Relaxed structures: RuB2

The outermost plane of B on both faces of a (110) film of RuB2 was replaced by C, Al or P. The film has 18 atoms in its cell. They relaxed, at the in-plane lattice that an earlier step gave it.

A (110) film of RuB2, about 7 Å thick, relaxed in PBEsol (GPAW):
18
Lattice="4.0251 0 0 0 5.4361 0 0 0 18.8072" pbc="T T F"
B 1.438 2.267 6.64
B 2.587 4.985 6.64
Ru 3.423 1.453 7.046
Ru 0.603 4.171 7.046
B 1.442 0.681 7.344
B 2.583 3.399 7.344
B 2.557 1.044 8.929
B 1.468 3.762 8.929
Ru 0.6 0.273 9.404
Ru 3.425 2.991 9.404
B 1.468 2.221 9.878
B 2.557 4.939 9.878
B 2.583 2.584 11.463
B 1.442 5.302 11.463
Ru 0.603 1.812 11.761
Ru 3.423 4.53 11.761
B 2.587 0.998 12.167
B 1.438 3.716 12.167

A (110) film of RuB2, about 7 Å thick, relaxed in r2SCAN (VASP):
18
Lattice="4.0251 0 0 0 5.4361 0 0 0 18.8072" pbc="T T F"
B 1.44 2.263 6.617
B 2.585 4.981 6.617
Ru 3.414 1.447 7.025
Ru 0.611 4.165 7.025
B 1.442 0.677 7.32
B 2.583 3.395 7.32
B 2.558 1.043 8.924
B 1.467 3.761 8.924
Ru 0.607 0.273 9.404
Ru 3.418 2.991 9.404
B 1.467 2.221 9.883
B 2.558 4.939 9.883
B 2.583 2.588 11.488
B 1.442 5.306 11.488
Ru 0.611 1.818 11.783
Ru 3.414 4.536 11.783
B 2.585 1.002 12.191
B 1.44 3.72 12.191

A (110) film of RuB2, about 7 Å thick, with C for the outermost B, relaxed in PBEsol (GPAW):
18
Lattice="4.0251 0 0 0 5.4361 0 0 0 18.5325" pbc="T T F"
C 1.514 2.218 6.501
C 2.511 4.936 6.501
Ru 3.43 1.427 6.94
Ru 0.595 4.145 6.94
B 1.494 0.688 7.119
B 2.531 3.406 7.119
B 2.576 1.053 8.829
B 1.449 3.771 8.829
Ru 0.602 0.273 9.266
Ru 3.423 2.991 9.266
B 1.449 2.212 9.704
B 2.576 4.93 9.704
B 2.531 2.577 11.414
B 1.494 5.295 11.414
Ru 0.595 1.837 11.593
Ru 3.43 4.555 11.593
C 2.511 1.046 12.032
C 1.514 3.764 12.032

A (110) film of RuB2, about 7 Å thick, with C for the outermost B, relaxed in r2SCAN (VASP):
18
Lattice="4.0251 0 0 0 5.4361 0 0 0 18.5325" pbc="T T F"
C 1.52 2.207 6.459
C 2.505 4.925 6.459
Ru 3.421 1.42 6.923
Ru 0.604 4.138 6.923
B 1.493 0.681 7.083
B 2.532 3.399 7.083
B 2.575 1.054 8.826
B 1.45 3.772 8.826
Ru 0.604 0.273 9.266
Ru 3.421 2.991 9.266
B 1.45 2.211 9.707
B 2.575 4.929 9.707
B 2.532 2.584 11.449
B 1.493 5.302 11.449
Ru 0.604 1.845 11.61
Ru 3.421 4.563 11.61
C 2.505 1.058 12.073
C 1.52 3.776 12.073

A (110) film of RuB2, about 7 Å thick, with Al for the outermost B, relaxed in PBEsol (GPAW):
18
Lattice="4.0251 0 0 0 5.4361 0 0 0 18.5325" pbc="T T F"
Al 1.519 2.302 5.695
Al 2.506 5.02 5.695
Ru 3.507 1.468 6.923
Ru 0.518 4.186 6.923
B 1.458 0.67 7.324
B 2.568 3.388 7.324
B 2.55 1.031 8.752
B 1.475 3.749 8.752
Ru 0.586 0.273 9.266
Ru 3.439 2.991 9.266
B 1.475 2.234 9.781
B 2.55 4.952 9.781
B 2.568 2.594 11.208
B 1.458 5.312 11.208
Ru 0.518 1.796 11.61
Ru 3.507 4.514 11.61
Al 2.506 0.963 12.838
Al 1.519 3.681 12.838

A (110) film of RuB2, about 7 Å thick, with Al for the outermost B, relaxed in r2SCAN (VASP):
18
Lattice="4.0251 0 0 0 5.4361 0 0 0 18.5325" pbc="T T F"
Al 1.525 2.303 5.691
Al 2.5 5.021 5.691
Ru 3.501 1.464 6.903
Ru 0.524 4.182 6.903
B 1.452 0.669 7.312
B 2.573 3.387 7.312
B 2.549 1.029 8.742
B 1.477 3.747 8.742
Ru 0.592 0.273 9.266
Ru 3.433 2.991 9.266
B 1.477 2.236 9.791
B 2.549 4.954 9.791
B 2.573 2.596 11.221
B 1.452 5.314 11.221
Ru 0.524 1.801 11.629
Ru 3.501 4.519 11.629
Al 2.5 0.961 12.842
Al 1.525 3.679 12.842

A (110) film of RuB2, about 7 Å thick, with P for the outermost B, relaxed in PBEsol (GPAW):
18
Lattice="4.0251 0 0 0 5.4361 0 0 0 18.5325" pbc="T T F"
P 1.441 2.189 5.854
P 2.584 4.907 5.854
Ru 3.441 1.406 6.901
Ru 0.584 4.124 6.901
B 1.465 0.64 7.287
B 2.56 3.358 7.287
B 2.551 1.042 8.771
B 1.475 3.76 8.771
Ru 0.593 0.273 9.266
Ru 3.432 2.991 9.266
B 1.475 2.223 9.762
B 2.551 4.941 9.762
B 2.56 2.625 11.245
B 1.465 5.343 11.245
Ru 0.584 1.859 11.631
Ru 3.441 4.577 11.631
P 2.584 1.076 12.679
P 1.441 3.794 12.679

A (110) film of RuB2, about 7 Å thick, with P for the outermost B, relaxed in r2SCAN (VASP):
18
Lattice="4.0251 0 0 0 5.4361 0 0 0 18.5325" pbc="T T F"
P 1.432 2.169 5.846
P 2.593 4.887 5.846
Ru 3.424 1.388 6.872
Ru 0.601 4.106 6.872
B 1.46 0.628 7.272
B 2.565 3.346 7.272
B 2.548 1.041 8.762
B 1.477 3.759 8.762
Ru 0.597 0.273 9.266
Ru 3.428 2.991 9.266
B 1.477 2.224 9.771
B 2.548 4.942 9.771
B 2.565 2.637 11.26
B 1.46 5.355 11.26
Ru 0.601 1.877 11.66
Ru 3.424 4.595 11.66
P 2.593 1.096 12.687
P 1.432 3.814 12.687
